Relaxed structures: Sn2SiGe3

In Sn2SiGe3, every Sn atom was replaced by Ti or Pb. Each began in the structure of Sn2SiGe3, and the atoms and the lattice relaxed within its symmetry.

Sn2SiGe3 (P3m1), relaxed in LDA (GPAW):
{"group": "P3m1", "cell": {"a": 4.159, "c": 10.175}, "sites": [["Ge", "1a", 0, 0, 0.9974], ["Ge", "1c", "2/3", "1/3", 0.6846], ["Ge", "1c", "2/3", "1/3", 0.9241], ["Si", "1a", 0, 0, 0.2324], ["Sn", "1b", "1/3", "2/3", 0.3187], ["Sn", "1b", "1/3", "2/3", 0.5929]]}

Sn2SiGe3 (P3m1), relaxed in PBE (SIESTA):
{"group": "P3m1", "cell": {"a": 4.287, "c": 10.493}, "sites": [["Ge", "1a", 0, 0, 0.999], ["Ge", "1c", "2/3", "1/3", 0.6846], ["Ge", "1c", "2/3", "1/3", 0.9244], ["Si", "1a", 0, 0, 0.2323], ["Sn", "1b", "1/3", "2/3", 0.3174], ["Sn", "1b", "1/3", "2/3", 0.5924]]}

Ti2SiGe3 (P3m1), unstable to distortion according to a learned potential, relaxed in PBEsol (Quantum ESPRESSO):
{"group": "P3m1", "cell": {"a": 3.376, "c": 11.555}, "sites": [["Ge", "1a", 0, 0, 0.0204], ["Ge", "1c", "2/3", "1/3", 0.6918], ["Ge", "1c", "2/3", "1/3", 0.9015], ["Si", "1a", 0, 0, 0.2253], ["Ti", "1b", "1/3", "2/3", 0.3668], ["Ti", "1b", "1/3", "2/3", 0.5442]]}

Ti2SiGe3 (P3m1), unstable to distortion according to a learned potential, relaxed in LDA (GPAW):
{"group": "P3m1", "cell": {"a": 3.353, "c": 11.459}, "sites": [["Ge", "1a", 0, 0, 0.0202], ["Ge", "1c", "2/3", "1/3", 0.691], ["Ge", "1c", "2/3", "1/3", 0.901], ["Si", "1a", 0, 0, 0.2258], ["Ti", "1b", "1/3", "2/3", 0.3673], ["Ti", "1b", "1/3", "2/3", 0.5445]]}

Ti2SiGe3 (P3m1), unstable to distortion according to a learned potential, relaxed in PBE (SIESTA):
{"group": "P3m1", "cell": {"a": 3.469, "c": 11.737}, "sites": [["Ge", "1a", 0, 0, 0.0201], ["Ge", "1c", "2/3", "1/3", 0.6924], ["Ge", "1c", "2/3", "1/3", 0.904], ["Si", "1a", 0, 0, 0.2247], ["Ti", "1b", "1/3", "2/3", 0.3631], ["Ti", "1b", "1/3", "2/3", 0.5456]]}

Pb2SiGe3 (P3m1), relaxed in PBEsol (Quantum ESPRESSO):
{"group": "P3m1", "cell": {"a": 4.275, "c": 10.569}, "sites": [["Ge", "1a", 0, 0, 0.9966], ["Ge", "1c", "2/3", "1/3", 0.6941], ["Ge", "1c", "2/3", "1/3", 0.9264], ["Pb", "1b", "1/3", "2/3", 0.314], ["Pb", "1b", "1/3", "2/3", 0.595], ["Si", "1a", 0, 0, 0.2238]]}

Pb2SiGe3 (P3m1), relaxed in LDA (GPAW):
{"group": "P3m1", "cell": {"a": 4.235, "c": 10.442}, "sites": [["Ge", "1a", 0, 0, 0.9962], ["Ge", "1c", "2/3", "1/3", 0.6926], ["Ge", "1c", "2/3", "1/3", 0.9261], ["Pb", "1b", "1/3", "2/3", 0.3149], ["Pb", "1b", "1/3", "2/3", 0.5951], ["Si", "1a", 0, 0, 0.2251]]}

Pb2SiGe3 (P3m1), relaxed in PBE (SIESTA):
{"group": "P3m1", "cell": {"a": 4.381, "c": 10.832}, "sites": [["Ge", "1a", 0, 0, 0.9976], ["Ge", "1c", "2/3", "1/3", 0.6944], ["Ge", "1c", "2/3", "1/3", 0.9267], ["Pb", "1b", "1/3", "2/3", 0.313], ["Pb", "1b", "1/3", "2/3", 0.5948], ["Si", "1a", 0, 0, 0.2234]]}

Pb2SiGe3 (P3m1), held on the lattice of Sn2SiGe3, relaxed in PBEsol (Quantum ESPRESSO):
{"group": "P3m1", "cell": {"a": 4.192, "c": 10.266}, "sites": [["Ge", "1a", 0, 0, 0.9953], ["Ge", "1c", "2/3", "1/3", 0.6931], ["Ge", "1c", "2/3", "1/3", 0.9275], ["Pb", "1b", "1/3", "2/3", 0.3144], ["Pb", "1b", "1/3", "2/3", 0.5948], ["Si", "1a", 0, 0, 0.225]]}

Pb2SiGe3 (P3m1), held on the lattice of Sn2SiGe3, relaxed in LDA (GPAW):
{"group": "P3m1", "cell": {"a": 4.159, "c": 10.174}, "sites": [["Ge", "1a", 0, 0, 0.9951], ["Ge", "1c", "2/3", "1/3", 0.6918], ["Ge", "1c", "2/3", "1/3", 0.9271], ["Pb", "1b", "1/3", "2/3", 0.3152], ["Pb", "1b", "1/3", "2/3", 0.5949], ["Si", "1a", 0, 0, 0.226]]}

Pb2SiGe3 (P3m1), held on the lattice of Sn2SiGe3, relaxed in PBE (SIESTA):
{"group": "P3m1", "cell": {"a": 4.287, "c": 10.494}, "sites": [["Ge", "1a", 0, 0, 0.9963], ["Ge", "1c", "2/3", "1/3", 0.6932], ["Ge", "1c", "2/3", "1/3", 0.9278], ["Pb", "1b", "1/3", "2/3", 0.3133], ["Pb", "1b", "1/3", "2/3", 0.5946], ["Si", "1a", 0, 0, 0.2248]]}
